Relaxed structures: Ga2S2Se

One point defect at a time was put into Ga2S2Se: Ga interstitial; Li interstitial. The perfect cell has 30 atoms. Its lattice was held, and the atoms relaxed.

A neutral Ga interstitial in Ga2S2Se (Cc), 30-atom cell, relaxed in PBEsol (GPAW):
31
Lattice="-3.6256 0 6.0421 7.6762 0 6.1028 5.6509 9.8358 0.0303" pbc="T T T"
Ga 3.845 7.029 2.235
Ga 1.858 3.743 2.287
S 7.201 9.206 2.617
S -0.098 2.644 2.932
S 1.832 6.001 2.914
Se 4.27 9.214 2.91
Se 3.88 2.632 3.028
S 5.666 5.749 2.956
Ga 7.312 9.49 4.934
Ga 2.975 1.65 5.114
Ga 1.958 5.871 5.224
Ga -0.164 2.715 5.283
Ga 5.86 6.181 5.276
Ga 7.51 2.776 5.375
Ga 11.392 9.302 5.508
S -0.326 0.503 5.88
S 3.792 7.091 5.916
S 5.63 3.957 6.027
S 11.329 6.973 6.013
S 9.373 4.028 6.071
Se 1.862 3.629 6.217
Se 7.62 7.465 6.153
S 4.528 0.988 6.643
Ga 0.061 0.305 8.192
Ga 3.903 6.953 8.263
Ga 5.729 3.955 8.368
Ga 4.129 0.431 9.089
S 3.837 2.821 9.099
Se 5.885 6.128 9.218
S 7.659 9.209 9.189
Se 4.283 0.459 11.79

A neutral Li interstitial in Ga2S2Se (Cc), 30-atom cell, relaxed in PBEsol (GPAW):
31
Lattice="-3.6256 0 6.0421 7.6762 0 6.1028 5.6509 9.8358 0.0303" pbc="T T T"
Ga 1.869 3.707 2.242
Ga 3.765 7.125 2.198
S -0.055 2.577 2.941
S 1.804 5.986 2.852
S 7.406 9.242 2.926
Se 3.925 2.735 2.963
S 5.591 5.874 2.964
Se 3.852 9.233 3.222
Ga 7.604 2.619 5.24
Ga 1.937 5.999 5.165
Ga 7.514 9.157 5.244
Ga 0.034 2.758 5.265
Ga 5.719 6.122 5.283
Ga 11.435 9.313 5.322
Li 3.749 2.712 5.385
S -0.02 0.511 5.937
S 3.776 0.442 6.032
S 5.74 3.859 6.003
S 9.412 3.885 5.996
S 11.296 7.072 5.97
S 3.773 7.184 5.988
Se 7.636 0.526 6.279
Se 1.836 3.921 6.288
Se 7.607 7.071 6.287
Ga 0.106 0.483 8.275
Ga 3.927 6.966 8.328
Ga 3.944 0.392 8.401
Ga 5.772 3.847 8.358
S 3.806 2.679 8.961
S 7.629 9.118 9.048
Se 5.826 5.984 9.316
